Crystal record: Bi5SbS9 (Cm)

This crystal was modelled from Bi5SbTe9 (Cm; itself made from Bi2Te3 by substitution) by replacing Te by S.

How was it computed?
VASP relaxed the cell in r2SCAN+D3(BJ), with PBE PAW potentials (S, Sb, Bi_d), a 450 eV cutoff, Gaussian smearing of 0.02 eV. That geometry also served for the hybrid PBE0 (VASP). A copy was also relaxed with rev-vdW-DF2 (VASP).

Computing times, on virtual CPUs of a shared Intel Xeon server
Method | k-points | One run
r2SCAN+D3(BJ) (VASP) | 5×2×5 | 4.5 min on 4 CPUs
rev-vdW-DF2 (VASP) | 5×2×5 | 2 min on 8 CPUs
r2SCAN+D4 (VASP) | 5×2×5 | 4.3 min on 4 CPUs
PBE0 (VASP) | 3×1×3 | 5.4 min on 2 CPUs
One run is the wall time to compute the 15-atom cell from scratch, at fixed geometry with those k-points, plus any analysis of its bands, orbitals and charges, which differs between methods.

Spin-orbit coupling is left out of the properties listed below, though the crystal holds Bi and Sb. The formation energy's elemental references include the S8 molecule.

Where are the atoms?
The crystal is monoclinic (Cm). Its primitive cell in extended XYZ format, in Å:
15
Lattice="0 3.9887 0 -2.3117 0 9.3658 10.3845 -1.9944 -0.0043" pbc="T T T"
Sb 2.342 0 1.87
S 3.455 1.994 6.076
S 8.048 1.994 9.351
S 8.078 1.994 3.286
S -0.008 0 6.07
S 6.922 0 0.044
S 4.496 0 3.267
S 6.912 0 6.063
S 3.473 1.994 0.014
S 1.276 1.994 3.248
Bi 5.745 1.994 1.839
Bi 5.77 1.994 7.504
Bi 2.29 0 7.514
Bi 9.256 0 1.857
Bi -1.161 1.994 7.522

What does the calculation predict?
Property | r2SCAN+D3(BJ) | PBE0 | rev-vdW-DF2
Band gap (eV) | 0.92 | 1.77 | 0.53
Formation energy (eV/atom) | −0.444 | n/a | −0.450
Volume per atom (Å³) | 25.86 | n/a | 25.90
Harmonic-mean electron mass (m_e) | 0.229 | n/a | 0.196

In r2SCAN+D3(BJ) the gap is direct; the valence edge is mainly S p; the conduction edge is mainly Bi p and S s.

What is known of its stability?
At 0 K, the machine-learned potential MACE-MPA-0+D3(BJ) finds no imaginary vibration in a supercell of 60 atoms.